Relaxed structures: WAg

Films of WAg were cut with (001), (010) or (110) faces. Each has the bulk's composition, and bare surfaces. Indices refer to the conventional cell of the ordered crystal (Cmme). On the cubic axes of the simpler crystal in which Ag and W aren't told apart, (001) is of the type {110}, (010) is of the type {110} and (110) is of the type {211}. The in-plane lattice was held at the bulk's, and all atoms relaxed.

The (001) surface of WAg (Cmme), 9.3 Å film, relaxed in r2SCAN:
4
Lattice="2.7362 -0.0105 0 -0.9085 2.581 0 0 0 19.917" pbc="T T F"
Ag 0.003 1.933 6.489
W 1.825 0.637 8.889
W 0.003 1.933 11.028
Ag 1.825 0.637 13.428

The (001) surface of WAg (Cmme), 9.3 Å film, relaxed in PBEsol:
4
Lattice="2.7158 0 0 -0.8919 2.5652 0 0 0 19.917" pbc="T T F"
Ag 0.01 1.924 6.524
W 1.814 0.641 8.884
W 0.01 1.924 11.033
Ag 1.814 0.641 13.393

The (010) surface of WAg (Cmme), 8.9 Å film, relaxed in r2SCAN:
16
Lattice="9.3717 0 0 0 3.154 0 0 0 19.6401" pbc="T T F"
Ag 3.455 0 6.284
Ag 5.917 1.577 6.284
W 8.383 0 6.586
W 0.988 1.577 6.586
W 1.107 0 8.727
Ag 5.857 0 8.659
Ag 3.515 1.577 8.659
W 8.264 1.577 8.727
W 8.264 0 10.913
W 1.107 1.577 10.913
Ag 3.515 0 10.981
Ag 5.857 1.577 10.981
W 0.988 0 13.054
W 8.383 1.577 13.054
Ag 5.917 0 13.356
Ag 3.455 1.577 13.356

The (010) surface of WAg (Cmme), 8.9 Å film, relaxed in PBEsol:
16
Lattice="9.2675 0 0 0 3.1475 0 0 0 19.6401" pbc="T T F"
Ag 3.42 0 6.339
Ag 5.847 1.574 6.339
W 8.277 0 6.612
W 0.99 1.574 6.612
W 1.111 0 8.736
Ag 5.79 0 8.675
Ag 3.478 1.574 8.675
W 8.156 1.574 8.736
W 8.156 0 10.905
W 1.111 1.574 10.905
Ag 3.478 0 10.966
Ag 5.79 1.574 10.966
W 0.99 0 13.028
W 8.277 1.574 13.028
Ag 5.847 0 13.301
Ag 3.42 1.574 13.301

The (110) surface of WAg (Cmme), 10.3 Å film, relaxed in r2SCAN:
16
Lattice="9.3717 0 0 0 2.7362 0 0 0 21.9782" pbc="T T F"
Ag 3.379 1.111 6.567
W 8.313 0.892 6.741
Ag 5.832 2.344 7.419
W 1.086 0.016 7.75
W 8.273 1.705 9.103
Ag 3.522 1.956 9.206
Ag 5.885 0.563 10.171
W 1.086 0.856 10.267
W 8.286 0.002 11.711
Ag 3.487 0.295 11.808
Ag 5.849 1.639 12.772
W 1.099 1.889 12.876
W 8.285 0.842 14.228
Ag 3.54 1.251 14.559
W 1.059 2.703 15.237
Ag 5.992 2.483 15.411

The (110) surface of WAg (Cmme), 10.3 Å film, relaxed in PBEsol:
16
Lattice="9.2675 0 0 0 2.7158 0 0 0 21.9782" pbc="T T F"
Ag 3.337 1.102 6.615
W 8.196 0.903 6.757
Ag 5.756 2.334 7.456
W 1.072 0.008 7.766
W 8.152 1.716 9.114
Ag 3.474 1.949 9.224
Ag 5.811 0.557 10.175
W 1.084 0.838 10.277
W 8.183 0.014 11.701
Ag 3.456 0.295 11.803
Ag 5.794 1.619 12.754
W 1.115 1.852 12.864
W 8.195 0.844 14.212
Ag 3.512 1.234 14.522
W 1.072 2.665 15.222
Ag 5.931 2.466 15.363
